Relaxed structures: Mg3Zn2O5

In Mg3Zn2O5, a fraction x of the Zn atoms was replaced by Cd. Every composition used one cell of 20 atoms with 4 of these sites, and the atoms and the lattice relaxed.

Mg3Cd2O5 (R-3m), relaxed in PBE (GPAW):
{"group": "R-3m", "cell": {"a": 3.14, "c": 39.237}, "sites": [["Cd", "6c", 0, 0, 0.4012], ["Mg", "3a", 0, 0, 0], ["Mg", "6c", 0, 0, 0.1976], ["O", "3b", 0, 0, 0.5], ["O", "6c", 0, 0, 0.1063], ["O", "6c", 0, 0, 0.3038]]}
